Crystal record: Zr2WIn (P4/mmm)

Zr2WIn was modelled from Zr2TaIn (P4/mmm) by replacing Ta by W.

Method
PBEsol: plane-wave DFT (our DFT code), gave the structure
HSE06: hybrid DFT (our DFT code), relaxed for itself

Computing times, on virtual CPUs of a shared AMD EPYC server
Method | k-points | One run
PBEsol (our DFT code) | 10×10×5 | 23 s on 1 CPU
r2SCAN (our DFT code) | 10×10×5 | 37 s on 1 CPU
MS-PBEl (VASP) | 10×10×5 | not given
HSE06 (our DFT code) | 8×8×4 | 42 s on 2 CPUs
One run is the wall time to compute the 4-atom cell from scratch, at fixed geometry with those k-points, plus any analysis of its bands, orbitals and charges, which differs between methods.

The plasma energy is the unscreened one, from the bands' slopes on the Fermi surface, which was sampled on a fine grid of its own, and not on the k-mesh. It is not the plasmon's energy, which is shifted by transitions between bands. Among metals that have been measured, Drude fits to optical data mostly come within 10% of such values for simple and noble metals. They are up to about 40% lower for transition metals and their compounds, and lower still for strongly correlated ones. The mean over directions is a root mean square. Spin-orbit coupling can matter with W: in tests on metals with 5d elements, it lowered the plasma energy by 5% typically and 17% at most. The resistivity is only the part that phonons cause in a perfect, ordered crystal, by the Boltzmann equation with harmonic phonons and no thermal expansion. In tests, half of 74 compounds measured 1.1 to 2 times r2SCAN's value, or 1.2 to 2.1 times PBEsol's, in part from their defects. A quarter measured more, carbides often several times as much, and a few about a third less than was computed. Spin-orbit coupling is left out, and can matter with W: in tests with Ta, W, Re, Ir and Pt, leaving it out put the resistivity 4 to 36% low. The mean over directions is the inverse of the mean conductivity, and is near a polycrystal's value. HSE06 tends to make a metal's bands too wide and its moments too large, so a GGA is often nearer to measurement.

Properties
Property | Method and value
Formation energy (eV/atom) | PBEsol gives −0.170, HSE06 gives −0.174
Volume per atom (Å³) | PBEsol gives 19.90, HSE06 gives 20.41
Resistivity from phonons at 300 K (mean over directions), in μΩ cm | PBEsol gives 31.5
Drude plasma energy (mean over directions), in eV | PBEsol gives 4.04

It has no band gap in PBEsol, and the states at the Fermi level are mainly Zr d and W d. It has none in HSE06 either.

Stability
At 0 K, PBEsol finds no imaginary vibration in a supercell of 128 atoms.

Structure
The crystal is tetragonal (P4/mmm). Its primitive cell in POSCAR format:
Zr2WIn
1.0
3.443 0 0
0 3.443 0
0 0 6.7151
Zr In W
2 1 1
Direct
0 0 0.2269
0 0 0.7731
0.5 0.5 0.5
0.5 0.5 0